Crystal record: Ag2ZnSnSeS3 (Cm)

This crystal was derived from Ag2ZnSnS4 (I-42m) by replacing 25% of the S by Se in an ordered pattern.

PBE: plane-wave DFT (VASP), gave the structure
HSEsol: hybrid DFT (our DFT code), at the PBE geometry
PET-OMat-S: machine-learned potential, relaxed for itself

Computing times, on virtual CPUs of a shared Intel Xeon (Granite Rapids) server
Method | k-points | One run
PBE (VASP) | 5×5×5 | not given
r2SCAN (our DFT code) | 5×5×5 | 1.8 min on 1 CPU
HSEsol (our DFT code) | 3×3×3 | 6.3 min on 1 CPU
PET-OMat-S | n/a | under 1 s on 1 CPU
One run is the wall time to compute the 8-atom cell from scratch, at fixed geometry with those k-points, plus any analysis of its bands, orbitals and charges, which differs between methods.

The formation energy's elemental references include the S8 molecule.

The crystal is monoclinic (Cm). Its primitive cell in JSON:
{"lattice_angstrom": [[-4.0186, 0.0001, -3.9506], [-4.0186, 0.0001, 3.9506], [-0.0001, 6.1405, 3.9506]], "species": ["Se", "S", "S", "S", "Zn", "Ag", "Ag", "Sn"], "fractional": [[0.6379, 0.8797, 0.7582], [0.133, 0.3545, 0.7785], [0.3627, 0.6356, 0.2357], [0.8713, 0.127, 0.2357], [0.0103, 0.0009, 0.0094], [0.7612, 0.7348, 0.4902], [0.2249, 0.271, 0.4902], [0.4987, 0.4965, 0.0022]]}

Zn has 3 S at 2.38 to 2.39 and 1 Se at 2.51 Å; Ag has 3 S at 2.54 to 2.56 and 1 Se at 2.68 Å; Sn has 3 S at 2.46 to 2.47 and 1 Se at 2.58 Å.

At 0 K, PET-OMat-S finds no imaginary vibration in a supercell of 64 atoms.

Method | Band gap (eV) | Formation energy (eV/atom) | Volume per atom (Å³) | Bulk modulus (GPa)
PBE | 0.02 | −0.365 | 24.37 | n/a
HSEsol | 0.87 | n/a | n/a | n/a
PET-OMat-S | n/a | −0.378 | 24.37 | 52

The PBE gap is so narrow that the bands may be crossed or inverted.